Relaxed structures: Zr3S5Te

In Zr3S5Te, every Zr atom was replaced by Mo, Sn or Hf. Each began in the structure of Zr3S5Te, and the atoms and the lattice relaxed within its symmetry.

Zr3S5Te (P3m1), relaxed in r2SCAN+rVV10 (our DFT code):
{"group": "P3m1", "cell": {"a": 3.719, "c": 18.127}, "sites": [["S", "1b", "1/3", "2/3", 0.0763], ["S", "1b", "1/3", "2/3", 0.7548], ["S", "1c", "2/3", "1/3", 0.2408], ["S", "1c", "2/3", "1/3", 0.5976], ["S", "1c", "2/3", "1/3", 0.9193], ["Te", "1b", "1/3", "2/3", 0.4223], ["Zr", "1a", 0, 0, 0.3148], ["Zr", "1a", 0, 0, 0.6765], ["Zr", "1a", 0, 0, 0.9977]]}

Zr3S5Te (P3m1), relaxed in vdW-DF3-opt1 (Quantum ESPRESSO):
{"group": "P3m1", "cell": {"a": 3.673, "c": 17.895}, "sites": [["S", "1b", "1/3", "2/3", 0.0783], ["S", "1b", "1/3", "2/3", 0.7568], ["S", "1c", "2/3", "1/3", 0.2385], ["S", "1c", "2/3", "1/3", 0.5951], ["S", "1c", "2/3", "1/3", 0.9169], ["Te", "1b", "1/3", "2/3", 0.4257], ["Zr", "1a", 0, 0, 0.3148], ["Zr", "1a", 0, 0, 0.6765], ["Zr", "1a", 0, 0, 0.9974]]}

Zr3S5Te (P3m1), relaxed in optB88-vdW (CP2K):
{"group": "P3m1", "cell": {"a": 3.71, "c": 18.075}, "sites": [["S", "1b", "1/3", "2/3", 0.077], ["S", "1b", "1/3", "2/3", 0.7575], ["S", "1c", "2/3", "1/3", 0.2379], ["S", "1c", "2/3", "1/3", 0.5983], ["S", "1c", "2/3", "1/3", 0.918], ["Te", "1b", "1/3", "2/3", 0.4229], ["Zr", "1a", 0, 0, 0.3127], ["Zr", "1a", 0, 0, 0.6784], ["Zr", "1a", 0, 0, 0.9973]]}

Mo3S5Te (P3m1), unstable to distortion according to a learned potential, relaxed in rVV10 (our DFT code):
{"group": "P3m1", "cell": {"a": 3.305, "c": 18.628}, "sites": [["Mo", "1a", 0, 0, 0.3106], ["Mo", "1a", 0, 0, 0.6817], ["Mo", "1a", 0, 0, 0.9976], ["S", "1b", "1/3", "2/3", 0.0806], ["S", "1b", "1/3", "2/3", 0.7648], ["S", "1c", "2/3", "1/3", 0.2306], ["S", "1c", "2/3", "1/3", 0.5984], ["S", "1c", "2/3", "1/3", 0.9145], ["Te", "1b", "1/3", "2/3", 0.4213]]}

Mo3S5Te (P3m1), unstable to distortion according to a learned potential, relaxed in vdW-DF3-opt1 (Quantum ESPRESSO):
{"group": "P3m1", "cell": {"a": 3.233, "c": 18.476}, "sites": [["Mo", "1a", 0, 0, 0.3081], ["Mo", "1a", 0, 0, 0.6834], ["Mo", "1a", 0, 0, 0.9982], ["S", "1b", "1/3", "2/3", 0.082], ["S", "1b", "1/3", "2/3", 0.7672], ["S", "1c", "2/3", "1/3", 0.2277], ["S", "1c", "2/3", "1/3", 0.5993], ["S", "1c", "2/3", "1/3", 0.9144], ["Te", "1b", "1/3", "2/3", 0.4198]]}

Mo3S5Te (P3m1), unstable to distortion according to a learned potential, relaxed in optB88-vdW (CP2K):
{"group": "P3m1", "cell": {"a": 3.294, "c": 18.541}, "sites": [["Mo", "1a", 0, 0, 0.3091], ["Mo", "1a", 0, 0, 0.6829], ["Mo", "1a", 0, 0, 0.9975], ["S", "1b", "1/3", "2/3", 0.0802], ["S", "1b", "1/3", "2/3", 0.7656], ["S", "1c", "2/3", "1/3", 0.2296], ["S", "1c", "2/3", "1/3", 0.6], ["S", "1c", "2/3", "1/3", 0.9147], ["Te", "1b", "1/3", "2/3", 0.4206]]}

Sn3S5Te (P3m1), relaxed in rVV10 (our DFT code):
{"group": "P3m1", "cell": {"a": 3.803, "c": 18.023}, "sites": [["S", "1b", "1/3", "2/3", 0.0787], ["S", "1b", "1/3", "2/3", 0.7609], ["S", "1c", "2/3", "1/3", 0.2324], ["S", "1c", "2/3", "1/3", 0.5968], ["S", "1c", "2/3", "1/3", 0.9152], ["Sn", "1a", 0, 0, 0.314], ["Sn", "1a", 0, 0, 0.6795], ["Sn", "1a", 0, 0, 0.9968], ["Te", "1b", "1/3", "2/3", 0.4258]]}

Sn3S5Te (P3m1), relaxed in vdW-DF3-opt1 (Quantum ESPRESSO):
{"group": "P3m1", "cell": {"a": 3.728, "c": 17.875}, "sites": [["S", "1b", "1/3", "2/3", 0.0792], ["S", "1b", "1/3", "2/3", 0.76], ["S", "1c", "2/3", "1/3", 0.2332], ["S", "1c", "2/3", "1/3", 0.5956], ["S", "1c", "2/3", "1/3", 0.9153], ["Sn", "1a", 0, 0, 0.3151], ["Sn", "1a", 0, 0, 0.6785], ["Sn", "1a", 0, 0, 0.9972], ["Te", "1b", "1/3", "2/3", 0.4259]]}

Sn3S5Te (P3m1), relaxed in optB88-vdW (CP2K):
{"group": "P3m1", "cell": {"a": 3.818, "c": 18.012}, "sites": [["S", "1b", "1/3", "2/3", 0.0784], ["S", "1b", "1/3", "2/3", 0.7626], ["S", "1c", "2/3", "1/3", 0.2306], ["S", "1c", "2/3", "1/3", 0.599], ["S", "1c", "2/3", "1/3", 0.9153], ["Sn", "1a", 0, 0, 0.3122], ["Sn", "1a", 0, 0, 0.6814], ["Sn", "1a", 0, 0, 0.9968], ["Te", "1b", "1/3", "2/3", 0.4237]]}

Hf3S5Te (P3m1), relaxed in r2SCAN+rVV10 (our DFT code) (doubtful: two programs disagree under rVV10):
{"group": "P3m1", "cell": {"a": 3.679, "c": 18.173}, "sites": [["Hf", "1a", 0, 0, 0.3151], ["Hf", "1a", 0, 0, 0.6765], ["Hf", "1a", 0, 0, 0.9978], ["S", "1b", "1/3", "2/3", 0.0759], ["S", "1b", "1/3", "2/3", 0.7543], ["S", "1c", "2/3", "1/3", 0.2412], ["S", "1c", "2/3", "1/3", 0.5982], ["S", "1c", "2/3", "1/3", 0.9199], ["Te", "1b", "1/3", "2/3", 0.421]]}

Hf3S5Te (P3m1), relaxed in vdW-DF3-opt1 (Quantum ESPRESSO):
{"group": "P3m1", "cell": {"a": 3.635, "c": 17.997}, "sites": [["Hf", "1a", 0, 0, 0.3148], ["Hf", "1a", 0, 0, 0.6768], ["Hf", "1a", 0, 0, 0.9975], ["S", "1b", "1/3", "2/3", 0.0775], ["S", "1b", "1/3", "2/3", 0.7563], ["S", "1c", "2/3", "1/3", 0.239], ["S", "1c", "2/3", "1/3", 0.5963], ["S", "1c", "2/3", "1/3", 0.9178], ["Te", "1b", "1/3", "2/3", 0.4241]]}

Hf3S5Te (P3m1), relaxed in optB88-vdW (CP2K):
{"group": "P3m1", "cell": {"a": 3.674, "c": 17.935}, "sites": [["Hf", "1a", 0, 0, 0.3129], ["Hf", "1a", 0, 0, 0.6789], ["Hf", "1a", 0, 0, 0.997], ["S", "1b", "1/3", "2/3", 0.0765], ["S", "1b", "1/3", "2/3", 0.7579], ["S", "1c", "2/3", "1/3", 0.2379], ["S", "1c", "2/3", "1/3", 0.599], ["S", "1c", "2/3", "1/3", 0.9179], ["Te", "1b", "1/3", "2/3", 0.4221]]}

Sn3S5Te (P3m1), held on the lattice of Zr3S5Te, relaxed in r2SCAN+rVV10 (our DFT code):
{"group": "P3m1", "cell": {"a": 3.719, "c": 18.13}, "sites": [["S", "1b", "1/3", "2/3", 0.0769], ["S", "1b", "1/3", "2/3", 0.7574], ["S", "1c", "2/3", "1/3", 0.2363], ["S", "1c", "2/3", "1/3", 0.5979], ["S", "1c", "2/3", "1/3", 0.9177], ["Sn", "1a", 0, 0, 0.316], ["Sn", "1a", 0, 0, 0.6782], ["Sn", "1a", 0, 0, 0.9973], ["Te", "1b", "1/3", "2/3", 0.4224]]}

Sn3S5Te (P3m1), held on the lattice of Zr3S5Te, relaxed in rVV10 (our DFT code):
{"group": "P3m1", "cell": {"a": 3.745, "c": 18.071}, "sites": [["S", "1b", "1/3", "2/3", 0.0794], ["S", "1b", "1/3", "2/3", 0.7614], ["S", "1c", "2/3", "1/3", 0.2311], ["S", "1c", "2/3", "1/3", 0.5958], ["S", "1c", "2/3", "1/3", 0.9145], ["Sn", "1a", 0, 0, 0.3133], ["Sn", "1a", 0, 0, 0.6793], ["Sn", "1a", 0, 0, 0.9968], ["Te", "1b", "1/3", "2/3", 0.4283]]}

Sn3S5Te (P3m1), held on the lattice of Zr3S5Te, relaxed in vdW-DF3-opt1 (Quantum ESPRESSO):
{"group": "P3m1", "cell": {"a": 3.673, "c": 17.895}, "sites": [["S", "1b", "1/3", "2/3", 0.0802], ["S", "1b", "1/3", "2/3", 0.7606], ["S", "1c", "2/3", "1/3", 0.2319], ["S", "1c", "2/3", "1/3", 0.5943], ["S", "1c", "2/3", "1/3", 0.9145], ["Sn", "1a", 0, 0, 0.3146], ["Sn", "1a", 0, 0, 0.6782], ["Sn", "1a", 0, 0, 0.9972], ["Te", "1b", "1/3", "2/3", 0.4285]]}

Sn3S5Te (P3m1), held on the lattice of Zr3S5Te, relaxed in optB88-vdW (CP2K):
{"group": "P3m1", "cell": {"a": 3.71, "c": 18.072}, "sites": [["S", "1b", "1/3", "2/3", 0.0792], ["S", "1b", "1/3", "2/3", 0.7641], ["S", "1c", "2/3", "1/3", 0.2265], ["S", "1c", "2/3", "1/3", 0.5978], ["S", "1c", "2/3", "1/3", 0.9135], ["Sn", "1a", 0, 0, 0.3091], ["Sn", "1a", 0, 0, 0.6817], ["Sn", "1a", 0, 0, 0.9962], ["Te", "1b", "1/3", "2/3", 0.4318]]}
